Relaxed structures: TaNO

A uniaxial stress strained TaNO along [100]. Positive strain is tensile. The atoms and the rest of the lattice relaxed, so that the only stress is the imposed one.

TaNO (C2/m), -1.6% uniaxial strain along [100], relaxed in PBEsol (VASP):
{"group": "C2/m", "cell": {"a": 12.847, "b": 3.89, "c": 6.71, "beta": 107.26}, "sites": [["N", "4i", 0.0549, 0.5, 0.8641], ["N", "4i", 0.24, 0, 0.853], ["O", "4i", 0.134, 0, 0.2099], ["O", "4i", 0.1417, 0.5, 0.5061], ["Ta", "4i", 0.1034, 0.5, 0.2066], ["Ta", "4i", 0.1909, 0.5, 0.8045]]}

TaNO (C2/m), -0.8% uniaxial strain along [100], relaxed in PBEsol (VASP):
{"group": "C2/m", "cell": {"a": 12.951, "b": 3.878, "c": 6.704, "beta": 107.45}, "sites": [["N", "4i", 0.0546, 0.5, 0.8631], ["N", "4i", 0.2406, 0, 0.8529], ["O", "4i", 0.1346, 0, 0.2094], ["O", "4i", 0.1415, 0.5, 0.5059], ["Ta", "4i", 0.103, 0.5, 0.2058], ["Ta", "4i", 0.1904, 0.5, 0.8049]]}

TaNO (C2/m), +0.8% uniaxial strain along [100], relaxed in PBEsol (VASP):
{"group": "C2/m", "cell": {"a": 13.16, "b": 3.854, "c": 6.694, "beta": 107.82}, "sites": [["N", "4i", 0.054, 0.5, 0.8615], ["N", "4i", 0.2416, 0, 0.8525], ["O", "4i", 0.1355, 0, 0.2087], ["O", "4i", 0.1409, 0.5, 0.5058], ["Ta", "4i", 0.102, 0.5, 0.2044], ["Ta", "4i", 0.1891, 0.5, 0.8058]]}

TaNO (C2/m), +1.6% uniaxial strain along [100], relaxed in PBEsol (VASP):
{"group": "C2/m", "cell": {"a": 13.264, "b": 3.842, "c": 6.691, "beta": 108.0}, "sites": [["N", "4i", 0.0538, 0.5, 0.8609], ["N", "4i", 0.2421, 0, 0.8523], ["O", "4i", 0.1358, 0, 0.2086], ["O", "4i", 0.1405, 0.5, 0.5059], ["Ta", "4i", 0.1016, 0.5, 0.204], ["Ta", "4i", 0.1884, 0.5, 0.8063]]}

TaNO (C2/m), +1.6% uniaxial strain along [100], other dimensions held, relaxed in PBEsol (VASP):
{"group": "C2/m", "cell": {"a": 13.264, "b": 3.866, "c": 6.708, "beta": 107.89}, "sites": [["N", "4i", 0.0539, 0.5, 0.8609], ["N", "4i", 0.242, 0, 0.8526], ["O", "4i", 0.1349, 0, 0.2079], ["O", "4i", 0.1415, 0.5, 0.5062], ["Ta", "4i", 0.1019, 0.5, 0.2046], ["Ta", "4i", 0.1887, 0.5, 0.8068]]}
